Computed properties of Y2Ga3Al3N8 (Pm)

This crystal was derived from In2Ga3Al3N8 (Pm; itself made from GaN by substitution) by replacing In by Y.

Method
Structure relaxed by PBEsol in the program Quantum ESPRESSO. Also run on that structure: the hybrid HSE06@PBE (GPAW). Relaxed separately: the machine-learned potential PET-OMat-S.

Computing times, on virtual CPUs of a shared server
Method | k-points | One run
PBEsol (Quantum ESPRESSO) | 3×7×3 | 3.2 min on 6 CPUs
TPSS (VASP) | 3×7×3 | not given
HSE06@PBE (GPAW) | 2×4×2 | not given
PET-OMat-S | n/a | under 1 s on 1 CPU
One run is the wall time to compute the 16-atom cell from scratch, at fixed geometry with those k-points, plus any analysis of its bands, orbitals and charges, which differs between methods.

Structure
Monoclinic, Pm (No. 6), with a = 7.778 Å, b = 3.284 Å, c = 7.842 Å, β = 93.1°
N 1a (0.610, 0, 0.279), 1b (0.298, 1/2, 0.117), 1b (0.828, 1/2, 0.037), 1a (0.539, 0, 0.880), 1a (0.084, 0, 0.746), 1b (0.758, 1/2, 0.613), 1b (0.355, 1/2, 0.482), 1a (0.028, 0, 0.347)
Al 1a (0.432, 0, 0.097), 1b (0.665, 1/2, 0.849), 1b (0.169, 1/2, 0.322)
Ga 1b (0.586, 1/2, 0.410), 1a (0.827, 0, 0.173), 1a (0.902, 0, 0.571)
Y 1b (0.076, 1/2, 0.920), 1a (0.342, 0, 0.655)

Properties
Property | Method and value
Band gap (eV) | PBEsol gives 2.27, HSE06@PBE gives 3.52
Formation energy (eV/atom) | PBEsol gives −1.062, PET-OMat-S gives −0.989
Volume per atom (Å³) | PBEsol gives 12.50, PET-OMat-S gives 12.86
Bulk modulus (GPa) | PET-OMat-S gives 147
Harmonic-mean electron mass (m_e) | PBEsol gives 0.252

In PBEsol the gap is indirect; the valence edge is mainly N p.

Stability
At 0 K, PET-OMat-S finds no imaginary vibration in a supercell of 64 atoms.